Computed properties of MgTiPt4Ga2 (Amm2)

This crystal was derived from MgScPt4Si2 (Amm2) by replacing Si by Ga, then replacing Sc by Ti.

Method
The geometry is from r2SCAN (VASP, 450 eV cutoff) under symmetry constraints. Values from the machine-learned potential MACE-MPA-0 follow a separate relaxation.

Computing times, on virtual CPUs of a shared Intel Xeon server
Method | k-points | One run
r2SCAN (VASP) | 5×11×11 | not given
r2SCAN (GPAW) | 5×11×11 | 8.1 min on 8 CPUs
MACE-MPA-0 | n/a | under 1 s on 1 CPU
PBEsol+DMFT (w2dynamics) | 12×12×6 | not given
One run is the wall time to compute the 8-atom cell from scratch, at fixed geometry with those k-points, plus any analysis of its bands, orbitals and charges, which differs between methods. DMFT's k-points and times are for primitive cells, which can have fewer atoms, and one run covers its bands and all the iterations of its loop.

The density of states is a broadened average over interpolated bands, and can be 20% or more from the value at the Fermi level itself.

Structure
The crystal is orthorhombic (Amm2). Its primitive cell in JSON:
{"lattice_angstrom": [[7.1871, 0.0, 0.0], [0.0, 1.4624, 5.8764], [0.0, -1.4624, 5.8764]], "species": ["Mg", "Ga", "Ga", "Ti", "Pt", "Pt", "Pt", "Pt"], "fractional": [[0.5, 0.0702, 0.0702], [0.0, 0.2959, 0.2959], [0.5, 0.7903, 0.7903], [0.0, 0.0152, 0.0152], [0.2037, 0.664, 0.664], [0.7963, 0.664, 0.664], [0.2878, 0.4207, 0.4207], [0.7122, 0.4207, 0.4207]]}

Properties
Formation energy (eV/atom): r2SCAN gives −0.824, MACE-MPA-0 gives −0.768
Volume per atom (Å³): r2SCAN gives 15.44, MACE-MPA-0 gives 15.74
Bulk modulus (GPa): MACE-MPA-0 gives 140
Density of states at E_F (states/eV per atom): r2SCAN gives 0.43

It has no band gap in r2SCAN, and the states at the Fermi level are mainly Ti d and Pt d. Dynamical mean-field theory (PBEsol+DMFT in w2dynamics; U = 3.7 eV and J = 0.57 eV on Ti d) describes the paramagnet at 600 K. Such results depend on U and J. The paramagnet is a Fermi liquid. It has a mass enhancement of 1.1 and no large unscreened d moment.

Stability
At 0 K, MACE-MPA-0 finds no imaginary vibration in a supercell of 64 atoms.